CaPdCoAs2 (I-4m2)

CaPdCoAs2 was modelled from CaAgCoAs2 (I-4m2; itself made from BaPd2As2 by substitution) by replacing Ag by Pd.

We optimised the atoms and lattice with plane-wave PBE, keeping the symmetry. For comparison we relaxed it with the machine-learned potential MACE-MPA-0.

Computing times, on virtual CPUs of a shared Intel Xeon (Granite Rapids) server
Method | k-points | One run
PBE | 7×7×3 | 1.8 min on 1 CPU
MACE-MPA-0 | n/a | under 1 s on 1 CPU
One run is the wall time to compute the 10-atom cell from scratch, at fixed geometry with those k-points, plus any analysis of its bands, orbitals and charges, which differs between methods.

The density of states is a broadened average over interpolated bands, and can be 20% or more from the value at the Fermi level itself. Bulk CaPdCoAs2 was computed with one antiparallel order, which can lower its symmetry. At its relaxed geometry under PBE, the parallel order ends within 15 meV per magnetic atom, so the true order is left open.

The crystal is tetragonal (I-4m2). Its 10-atom cell in extended XYZ format, in Å:
10
Lattice="0 4.1635 0 -4.1635 0 0 0 0 10.4272" pbc="T T T"
Ca 0 0 10.427
Ca -2.082 2.082 5.214
Co -2.082 0 7.82
Co 0 2.082 2.607
As 0 0 6.503
As -2.082 2.082 9.138
As -2.082 2.082 1.289
As 0 0 3.924
Pd 0 2.082 7.82
Pd -2.082 0 2.607

Property | PBE | MACE-MPA-0
Formation energy (eV/atom) | −0.586 | −0.599
Volume per atom (Å³) | 18.08 | 17.97
Bulk modulus (GPa) | n/a | 73
Density of states within 0.4 eV of E_F (states/eV per atom) | 0.64 | n/a

It has no band gap in PBE, and the states at the Fermi level are mainly Co d.

At 0 K, MACE-MPA-0 finds no imaginary vibration in a supercell of 40 atoms.